Monoclinic Ta4ReTe10 from first principles

Ta4ReTe10 was built from Ta4MoSe10 (Cm) by replacing Mo by Re, then replacing Se by Te.

Structure relaxed by r2SCAN+rVV10 in our DFT code. Also run on that structure: the hybrid HSE06 (our DFT code). Relaxed separately: rVV10 (our DFT code).

Computing times, on virtual CPUs of a shared AMD EPYC server
Method | k-points | One run
r2SCAN+rVV10 (our DFT code) | 9×9×3 | 3.1 min on 4 CPUs
r2SCAN+rVV10 (VASP) | 9×9×3 | not given
rVV10 (our DFT code) | 9×9×3 | 2.1 min on 4 CPUs
r2SCAN-L (VASP) | 9×9×3 | not given
r2SCAN (our DFT code) | 9×9×3 | 2.8 min on 2 CPUs
HSE06 (our DFT code) | 9×9×3 | 2.9 min on 16 CPUs
One run is the wall time to compute the 15-atom cell from scratch, at fixed geometry with those k-points, plus any analysis of its bands, orbitals and charges, which differs between methods.

HSE06 tends to make a metal's bands too wide and its moments too large, so a GGA is often nearer to measurement. The density of states is a broadened average over interpolated bands, and can be 20% or more from the value at the Fermi level itself.

The crystal is monoclinic (Cm). Its primitive cell in POSCAR format:
Ta4ReTe10
1.0
0 -3.6538 0
-10.1188 1.8269 0.1942
1.0439 0 -10.9076
Te Re Ta
10 1 4
Direct
0.1302 0.2603 0.989
0.1925 0.385 0.3627
0.3284 0.6568 0.5977
0.3927 0.7855 0.9573
0.53 0.0601 0.1963
0.5898 0.1795 0.5609
0.7295 0.459 0.803
0.7893 0.5786 0.1516
0.9332 0.8665 0.3995
0.9974 0.9947 0.7578
0.5967 0.1934 0.808
0.996 0.992 0.0079
0.1913 0.3826 0.6182
0.3908 0.7816 0.2158
0.7974 0.5948 0.4051

Property | Method and value
Formation energy (eV/atom) | r2SCAN+rVV10 gives −0.334, rVV10 gives −0.187
Volume per atom (Å³) | r2SCAN+rVV10 gives 26.84, rVV10 gives 27.68
Density of states within 0.4 eV of E_F (states/eV per atom) | r2SCAN+rVV10 gives 0.46, HSE06 gives 0.35, rVV10 gives 0.55

It has no band gap in r2SCAN+rVV10, and the states at the Fermi level are mainly Ta d and Te p. It has none in HSE06 either.